Relaxed structures: VMn

In VMn, every V atom was replaced by Zn, Pd or Au. Each began in the structure of VMn, and the atoms and the lattice relaxed within its symmetry.

VMn (Pm-3m), relaxed in PBEsol (VASP):
{"group": "Pm-3m", "cell": {"a": 2.837}, "sites": [["Mn", "1a", 0, 0, 0], ["V", "1b", 0.5, 0.5, 0.5]]}

AuMn (Pm-3m), spin-polarized, not the ground state, relaxed in PBEsol (VASP):
{"group": "Pm-3m", "cell": {"a": 3.155}, "sites": [["Au", "1b", 0.5, 0.5, 0.5], ["Mn", "1a", 0, 0, 0]]}

AuMn (Pm-3m), spin-polarized, not the ground state, relaxed in r2SCAN (VASP):
{"group": "Pm-3m", "cell": {"a": 3.209}, "sites": [["Au", "1b", 0.5, 0.5, 0.5], ["Mn", "1a", 0, 0, 0]]}

AuMn (Pm-3m), held on the lattice of VMn, spin-polarized, relaxed in PBEsol (VASP):
{"group": "Pm-3m", "cell": {"a": 2.837}, "sites": [["Au", "1b", 0.5, 0.5, 0.5], ["Mn", "1a", 0, 0, 0]]}

AuMn (Pm-3m), held on the lattice of VMn, spin-polarized, relaxed in PBE (GPAW):
{"group": "Pm-3m", "cell": {"a": 2.879}, "sites": [["Au", "1b", 0.5, 0.5, 0.5], ["Mn", "1a", 0, 0, 0]]}

AuMn (Pm-3m), held on the lattice of VMn, spin-polarized, relaxed in r2SCAN (VASP):
{"group": "Pm-3m", "cell": {"a": 2.855}, "sites": [["Au", "1b", 0.5, 0.5, 0.5], ["Mn", "1a", 0, 0, 0]]}
